Mn6O5F7 (C2)

The starting structure is Materials Project mp-754872.

Method
VASP relaxed the atoms and the lattice in PBE+U, with PBE PAW potentials (O, F, Mn_pv), a 520 eV cutoff, Gaussian smearing of 0.05 eV, U = 3.9 eV on Mn d and 5×5×3 k-points along the computed cell's own vectors. r2SCAN was run once at that geometry, with no U, from the same starting spins. The spins are collinear and spin–orbit coupling is left out, so no moment has an orbital part. An atom's moment is the part within a sphere round it, so the atoms' moments needn't add up to the cell's. In a test, such moments on V to Ni lay typically 0.2 to 0.4 μB from measured ordered moments. In a test, a search of spin orders like the one below ended with antiparallel spins for three in four known antiferromagnets, and with parallel ones for seven in eight ferromagnets.

Computing times, on virtual CPUs of a shared server
Method | k-points | Work | Runs | Total CPU time
PBE+U (VASP) | 5×5×3 | 1 cell of 18 atoms, relaxed | 6 | 3.9 h
r2SCAN (VASP) | 5×5×3 | 1 cell of 18 atoms, fixed geometry | 1 | 80 min
A total includes any relaxation, mostly from another method's geometry, and further runs for band edges, spin states, other properties or references, whose cells and meshes can differ.

In a metal, r2SCAN tends to overstate moments. The PBE+U formation energy is against the pure elements, each relaxed by the same method but with no U on Mn. It includes the fitted corrections of Wang et al. (2021) that the Materials Project uses: −0.687 eV for each O, −0.462 eV for each F and −1.668 eV for each Mn. In a test on known compounds, such values lay typically 0.05 eV per atom from measured enthalpies, and over 0.18 in one case of ten. It doesn't show whether the crystal is stable against other compounds.

Structure
The crystal is monoclinic, C2 (No. 5), with a = 9.527 Å, b = 6.348 Å, c = 7.946 Å, β = 116.0°. These and the sites are of the conventional cell, and the computed one has 18 atoms.

Element | Site | Position | Spin moment in PBE+U (μB) | Spin moment in r2SCAN (μB)
O | 4c | 0.1629, 0.1414, 0.1637 | −0.10 | −0.02
O | 2b | 0, 0.0148, 1/2 | −0.16 | −0.08
O | 4c | 0.1622, 0.5367, 0.1629 | −0.11 | −0.04
F | 2b | 0, 0.6259, 1/2 | −0.02 | 0.01
F | 4c | 0.2287, 0.3292, 0.5372 | 0.05 | 0.08
F | 4c | 0.1077, 0.3355, 0.7887 | 0.04 | 0.07
F | 4c | 0.4397, 0.3355, 0.1308 | 0.04 | 0.07
Mn | 2a | 0, 0.3386, 0 | 4.02 | 3.90
Mn | 4c | 0.1643, 0.8386, 0.1655 | 4.04 | 3.94
Mn | 2b | 0, 0.3085, 1/2 | 4.16 | 4.04
Mn | 4c | 0.3239, 0.3391, 0.3243 | 4.17 | 4.04

Results
Net spin moment of the 18-atom cell: PBE+U gives 25.00 μB, r2SCAN gives 24.99 μB
Formation energy: PBE+U gives −2.449 eV/atom
Volume: PBE+U gives 11.99 Å³ per atom

In PBE+U the state given has parallel spins, and no gap or one of under 0.1 eV. Its spins started with sizes of 5 μB on Mn. The crystal was first relaxed from a start with parallel spins, and two other patterns of signs were then tried at that geometry. The first state is the one given. The nearest other had antiparallel spins that don't cancel, with a net moment of 0.34 μB for this cell, and lay 59 meV per atom of Mn above it. An order that wasn't tried may lie lower. The relaxation kept the symmetry of the atoms and their starting spins. Any distortions of under 0.02 Å were then averaged out.